Crystal record: BAl3SbAs3 (P3m1)

This crystal was derived from GaAl3PAs3 (P3m1; itself made from AlAs by substitution) by replacing P by Sb, then replacing Ga by B.

Method
r2SCAN: meta-GGA DFT (VASP), gave the structure
PBEsol: plane-wave DFT (VASP), relaxed for itself
PET-OMat-S: machine-learned potential, relaxed for itself

Computing times, on virtual CPUs of a shared Intel Xeon server
Method | k-points | One run
r2SCAN (VASP) | 10×10×3 | not given
PBEsol (VASP) | 10×10×3 | not given
r2SCAN+D3(BJ) (GPAW) | 10×10×3 | 4.2 min on 4 CPUs
TASK (VASP) | 10×10×3 | not given
HSE06 (VASP) | 10×10×4 | not given
PET-OMat-S | n/a | under 1 s on 1 CPU
One run is the wall time to compute the 8-atom cell from scratch, at fixed geometry with those k-points, plus any analysis of its bands, orbitals and charges, which differs between methods. HSE06 (VASP) takes its exact exchange from every second k-point along each axis.

The hardness isn't simulated, but is estimated as 0.151 times the shear modulus, by Teter's empirical rule. In tests on known covalent crystals, that was typically within 20% of the measured hardness, and at times 50% off. It leaves out the hardening of real samples by alloying, dopants and other defects. The density of states is a broadened average over interpolated bands, and can be 20% or more from the value at the Fermi level itself.

Structure
The crystal is trigonal, P3m1 (No. 156), with a = 3.942 Å, c = 13.211 Å. Its sites are Al 1c (2/3, 1/3, 0.2362), 1b (1/3, 2/3, 0.4870), 1c (2/3, 1/3, 0.7755); Sb 1b (1/3, 2/3, 0.6874); B 1b (1/3, 2/3, 0.0114); As 1b (1/3, 2/3, 0.1705), 1c (2/3, 1/3, 0.4221), 1c (2/3, 1/3, 0.9619).

Properties
Property | r2SCAN | PBEsol | PET-OMat-S
Formation energy (eV/atom) | −0.154 | −0.014 | −0.055
Volume per atom (Å³) | 22.23 | 22.06 | 22.68
Bulk modulus (GPa) | 74 | 71 | 67
Vickers hardness estimate (GPa) | 5.9 | 5.2 | 5.0
Density of states at E_F (states/eV per atom) | 0.06 | 0.12 | n/a
Shear modulus (GPa) | 39 | 35 | 33

It has no band gap in r2SCAN. It has none in HSE06 either.

Stability
At 0 K, PBEsol finds no imaginary vibration at the zone centre.